Relaxed structures: In2GaP2Bi

In In2GaP2Bi, one Bi atom in 4 was replaced by Si, Ge or Sn. All runs used one cell of 24 atoms, in which the atoms and the lattice relaxed.

Si substituting for Bi in In2GaP2Bi (P3m1), 1 in 4, relaxed in r2SCAN (VASP):
{"group": "P3m1", "cell": {"a": 8.422, "c": 10.467}, "sites": [["Bi", "3d", 0.5038, 0.0076, 0.4081], ["Ga", "1b", "1/3", "2/3", 0.3056], ["Ga", "3d", 0.3008, 0.1504, 0.3125], ["In", "1a", 0, 0, 0.6574], ["In", "1c", "2/3", "1/3", 0.0133], ["In", "3d", 0.0013, 0.5007, 0.6862], ["In", "3d", 0.1649, 0.3298, 0.0025], ["P", "1b", "1/3", "2/3", 0.081], ["P", "1c", "2/3", "1/3", 0.7675], ["P", "3d", 0.1634, 0.3267, 0.7584], ["P", "3d", 0.3305, 0.1653, 0.0886], ["Si", "1a", 0, 0, 0.406]]}

Si substituting for Bi in In2GaP2Bi (P3m1), 1 in 4, relaxed in PBEsol (Quantum ESPRESSO):
{"group": "P3m1", "cell": {"a": 8.375, "c": 10.423}, "sites": [["Bi", "3d", 0.5045, 0.0089, 0.4082], ["Ga", "1b", "1/3", "2/3", 0.3062], ["Ga", "3d", 0.2994, 0.1497, 0.3123], ["In", "1a", 0, 0, 0.6589], ["In", "1c", "2/3", "1/3", 0.0135], ["In", "3d", 0.0009, 0.5004, 0.6857], ["In", "3d", 0.1651, 0.3302, 0.0021], ["P", "1b", "1/3", "2/3", 0.081], ["P", "1c", "2/3", "1/3", 0.7678], ["P", "3d", 0.1634, 0.3269, 0.7581], ["P", "3d", 0.3302, 0.1651, 0.0883], ["Si", "1a", 0, 0, 0.4083]]}

Ge substituting for Bi in In2GaP2Bi (P3m1), 1 in 4, relaxed in r2SCAN (VASP):
{"group": "P3m1", "cell": {"a": 8.424, "c": 10.469}, "sites": [["Bi", "3d", 0.5033, 0.0066, 0.4079], ["Ga", "1b", "1/3", "2/3", 0.3062], ["Ga", "3d", 0.3045, 0.1522, 0.3116], ["Ge", "1a", 0, 0, 0.4078], ["In", "1a", 0, 0, 0.6616], ["In", "1c", "2/3", "1/3", 0.012], ["In", "3d", 0.0011, 0.5006, 0.6857], ["In", "3d", 0.1653, 0.3306, 0.0029], ["P", "1b", "1/3", "2/3", 0.0818], ["P", "1c", "2/3", "1/3", 0.7664], ["P", "3d", 0.164, 0.328, 0.759], ["P", "3d", 0.3309, 0.1654, 0.0877]]}

Ge substituting for Bi in In2GaP2Bi (P3m1), 1 in 4, relaxed in PBEsol (Quantum ESPRESSO):
{"group": "P3m1", "cell": {"a": 8.39, "c": 10.439}, "sites": [["Bi", "3d", 0.5039, 0.0078, 0.4082], ["Ga", "1b", "1/3", "2/3", 0.3069], ["Ga", "3d", 0.3036, 0.1518, 0.3113], ["Ge", "1a", 0, 0, 0.4093], ["In", "1a", 0, 0, 0.6626], ["In", "1c", "2/3", "1/3", 0.0119], ["In", "3d", 0.0009, 0.5005, 0.6855], ["In", "3d", 0.1655, 0.3309, 0.0026], ["P", "1b", "1/3", "2/3", 0.0819], ["P", "1c", "2/3", "1/3", 0.7666], ["P", "3d", 0.164, 0.328, 0.7588], ["P", "3d", 0.3308, 0.1654, 0.0873]]}

Sn substituting for Bi in In2GaP2Bi (P3m1), 1 in 4, relaxed in r2SCAN (VASP):
{"group": "P3m1", "cell": {"a": 8.472, "c": 10.555}, "sites": [["Bi", "3d", 0.5024, 0.0048, 0.4079], ["Ga", "1b", "1/3", "2/3", 0.3091], ["Ga", "3d", 0.3202, 0.1601, 0.3056], ["In", "1a", 0, 0, 0.6763], ["In", "1c", "2/3", "1/3", 0.0054], ["In", "3d", 0.0014, 0.5007, 0.6852], ["In", "3d", 0.1669, 0.3338, 0.0051], ["P", "1b", "1/3", "2/3", 0.0859], ["P", "1c", "2/3", "1/3", 0.7622], ["P", "3d", 0.1659, 0.3318, 0.7626], ["P", "3d", 0.3335, 0.1668, 0.0836], ["Sn", "1a", 0, 0, 0.4113]]}

Sn substituting for Bi in In2GaP2Bi (P3m1), 1 in 4, relaxed in PBEsol (Quantum ESPRESSO):
{"group": "P3m1", "cell": {"a": 8.437, "c": 10.529}, "sites": [["Bi", "3d", 0.5027, 0.0055, 0.4085], ["Ga", "1b", "1/3", "2/3", 0.3096], ["Ga", "3d", 0.3197, 0.1599, 0.305], ["In", "1a", 0, 0, 0.6776], ["In", "1c", "2/3", "1/3", 0.005], ["In", "3d", 0.0014, 0.5007, 0.6852], ["In", "3d", 0.1671, 0.3342, 0.0048], ["P", "1b", "1/3", "2/3", 0.0861], ["P", "1c", "2/3", "1/3", 0.7621], ["P", "3d", 0.166, 0.3319, 0.7625], ["P", "3d", 0.3334, 0.1667, 0.0829], ["Sn", "1a", 0, 0, 0.413]]}
